Relaxed structures: Ti3C2Ge

The amount of Zr in Ti3C2Ge was varied, by putting it in place of one Ti atom (3-fold site) in cells of 36 and 12 atoms. In each cell the atoms and the lattice relaxed.

Zr substituting for Ti (3-fold site) in Ti3C2Ge (P63/mmc), 5.56% Zr, relaxed in r2SCAN (VASP):
{"group": "P31m", "cell": {"a": 5.385, "c": 17.891}, "sites": [["C", "1a", 0, 0, 0.0737], ["C", "1a", 0, 0, 0.4272], ["C", "2b", "1/3", "2/3", 0.0741], ["C", "2b", "1/3", "2/3", 0.4271], ["C", "3c", 0, 0.6597, 0.9312], ["C", "3c", 0, 0.6685, 0.5704], ["Ge", "3c", 0, 0.3342, 0.2505], ["Ge", "3c", 0, 0.3618, 0.7472], ["Ti", "1a", 0, 0, 0.6327], ["Ti", "2b", "1/3", "2/3", 0.6297], ["Ti", "2b", "1/3", "2/3", 0.87], ["Ti", "3c", 0, 0.3326, 0.0021], ["Ti", "3c", 0, 0.3329, 0.4987], ["Ti", "3c", 0, 0.6665, 0.1342], ["Ti", "3c", 0, 0.6666, 0.3668], ["Zr", "1a", 0, 0, 0.8611]]}

Zr substituting for Ti (3-fold site) in Ti3C2Ge (P63/mmc), 5.56% Zr, relaxed in PBEsol (VASP):
{"group": "P31m", "cell": {"a": 5.335, "c": 17.795}, "sites": [["C", "1a", 0, 0, 0.0734], ["C", "1a", 0, 0, 0.4277], ["C", "2b", "1/3", "2/3", 0.0736], ["C", "2b", "1/3", "2/3", 0.4276], ["C", "3c", 0, 0.6596, 0.9317], ["C", "3c", 0, 0.6683, 0.5699], ["Ge", "3c", 0, 0.3343, 0.2505], ["Ge", "3c", 0, 0.3589, 0.747], ["Ti", "1a", 0, 0, 0.6321], ["Ti", "2b", "1/3", "2/3", 0.6293], ["Ti", "2b", "1/3", "2/3", 0.8702], ["Ti", "3c", 0, 0.3325, 0.0022], ["Ti", "3c", 0, 0.3331, 0.4987], ["Ti", "3c", 0, 0.6665, 0.1339], ["Ti", "3c", 0, 0.6667, 0.3672], ["Zr", "1a", 0, 0, 0.8618]]}

Zr substituting for Ti (3-fold site) in Ti3C2Ge (P63/mmc), 16.7% Zr, relaxed in r2SCAN (VASP):
12
Lattice="3.1368 0 0 -1.5684 2.7166 0 0 0 18.0536" pbc="T T T"
Ti 0 0 0.107
C 1.568 0.906 1.408
Ti 0 1.811 2.468
Ge 0 0 4.541
Ti 0 1.811 6.612
C 1.568 0.906 7.683
Ti 0 0 8.96
C 0 1.811 10.24
Ti 1.568 0.906 11.309
Ge 0 0 13.385
Zr 1.568 0.906 15.646
C 0 1.811 16.935

Zr substituting for Ti (3-fold site) in Ti3C2Ge (P63/mmc), 16.7% Zr, relaxed in PBEsol (VASP):
12
Lattice="3.1074 0 0 -1.5537 2.6911 0 0 0 17.9584" pbc="T T T"
Ti 0 0 0.113
C 1.554 0.897 1.394
Ti 0 1.794 2.452
Ge 0 0 4.517
Ti 0 1.794 6.582
C 1.554 0.897 7.649
Ti 0 0 8.911
C 0 1.794 10.175
Ti 1.554 0.897 11.24
Ge 0 0 13.312
Zr 1.554 0.897 15.57
C 0 1.794 16.857
